Relaxed structures: Tl2GeS

In Tl2GeS, every Tl atom was replaced by Al, Ga or Bi. Each began in the structure of Tl2GeS, and the atoms and the lattice relaxed within its symmetry.

Tl2GeS (I-42d), relaxed in SG4 (VASP):
{"group": "I-42d", "cell": {"a": 6.129, "c": 12.645}, "sites": [["Ge", "4a", 0, 0, 0], ["S", "4b", 0, 0, 0.5], ["Tl", "8d", 0.2412, 0.75, 0.125]]}

Tl2GeS (I-42d), relaxed in PBEsol+D3(BJ) (VASP):
{"group": "I-42d", "cell": {"a": 6.063, "c": 12.534}, "sites": [["Ge", "4a", 0, 0, 0], ["S", "4b", 0, 0, 0.5], ["Tl", "8d", 0.2416, 0.75, 0.125]]}

Tl2GeS (I-42d), relaxed in HISS (our DFT code):
{"group": "I-42d", "cell": {"a": 6.099, "c": 12.597}, "sites": [["Ge", "4a", 0, 0, 0], ["S", "4b", 0, 0, 0.5], ["Tl", "8d", 0.2379, 0.75, 0.125]]}

Tl2GeS (I-42d), relaxed in LDA (CP2K):
{"group": "I-42d", "cell": {"a": 6.084, "c": 12.537}, "sites": [["Ge", "4a", 0, 0, 0], ["S", "4b", 0, 0, 0.5], ["Tl", "8d", 0.2403, 0.75, 0.125]]}

Al2GeS (I-42d), relaxed in HISS (our DFT code):
{"group": "I-42d", "cell": {"a": 5.548, "c": 11.287}, "sites": [["Al", "8d", 0.2494, 0.75, 0.125], ["Ge", "4a", 0, 0, 0], ["S", "4b", 0, 0, 0.5]]}

Ga2GeS (I-42d), relaxed in HISS (our DFT code):
{"group": "I-42d", "cell": {"a": 5.559, "c": 11.283}, "sites": [["Ga", "8d", 0.2447, 0.75, 0.125], ["Ge", "4a", 0, 0, 0], ["S", "4b", 0, 0, 0.5]]}

Bi2GeS (I-42d), unstable to distortion according to a learned potential, relaxed in PBEsol (our DFT code):
{"group": "I-42d", "cell": {"a": 5.943, "c": 14.861}, "sites": [["Bi", "8d", 0.2306, 0.75, 0.625], ["Ge", "4a", 0, 0, 0], ["S", "4b", 0, 0, 0.5]]}

Bi2GeS (I-42d), unstable to distortion according to a learned potential, relaxed in SG4 (VASP) (doubtful: it relaxed to a cell whose proportions differ from the given one's by over 8%):
{"group": "I-42d", "cell": {"a": 5.815, "c": 15.132}, "sites": [["Bi", "8d", 0.2292, 0.75, 0.625], ["Ge", "4a", 0, 0, 0], ["S", "4b", 0, 0, 0.5]]}

Bi2GeS (I-42d), unstable to distortion according to a learned potential, relaxed in HSE06 (our DFT code):
{"group": "I-42d", "cell": {"a": 6.232, "c": 14.223}, "sites": [["Bi", "8d", 0.2325, 0.75, 0.625], ["Ge", "4a", 0, 0, 0], ["S", "4b", 0, 0, 0.5]]}

Bi2GeS (I-42d), unstable to distortion according to a learned potential, relaxed in HISS (our DFT code):
{"group": "I-42d", "cell": {"a": 6.162, "c": 14.285}, "sites": [["Bi", "8d", 0.2313, 0.75, 0.625], ["Ge", "4a", 0, 0, 0], ["S", "4b", 0, 0, 0.5]]}

Bi2GeS (I-42d), unstable to distortion according to a learned potential, relaxed in LDA (CP2K) (doubtful: it relaxed to a cell whose proportions differ from the given one's by over 8%):
{"group": "I-42d", "cell": {"a": 5.828, "c": 14.977}, "sites": [["Bi", "8d", 0.2344, 0.75, 0.625], ["Ge", "4a", 0, 0, 0], ["S", "4b", 0, 0, 0.5]]}

Bi2GeS (I-42d), held on the lattice of Tl2GeS, relaxed in r2SCAN (our DFT code):
{"group": "I-42d", "cell": {"a": 6.168, "c": 12.767}, "sites": [["Bi", "8d", 0.2439, 0.75, 0.625], ["Ge", "4a", 0, 0, 0], ["S", "4b", 0, 0, 0.5]]}

Bi2GeS (I-42d), held on the lattice of Tl2GeS, relaxed in PBEsol (our DFT code):
{"group": "I-42d", "cell": {"a": 6.14, "c": 12.654}, "sites": [["Bi", "8d", 0.2433, 0.75, 0.625], ["Ge", "4a", 0, 0, 0], ["S", "4b", 0, 0, 0.5]]}

Bi2GeS (I-42d), held on the lattice of Tl2GeS, relaxed in HSE06 (our DFT code):
{"group": "I-42d", "cell": {"a": 6.164, "c": 12.725}, "sites": [["Bi", "8d", 0.2418, 0.75, 0.625], ["Ge", "4a", 0, 0, 0], ["S", "4b", 0, 0, 0.5]]}

Bi2GeS (I-42d), held on the lattice of Tl2GeS, relaxed in HISS (our DFT code):
{"group": "I-42d", "cell": {"a": 6.101, "c": 12.593}, "sites": [["Bi", "8d", 0.242, 0.75, 0.625], ["Ge", "4a", 0, 0, 0], ["S", "4b", 0, 0, 0.5]]}
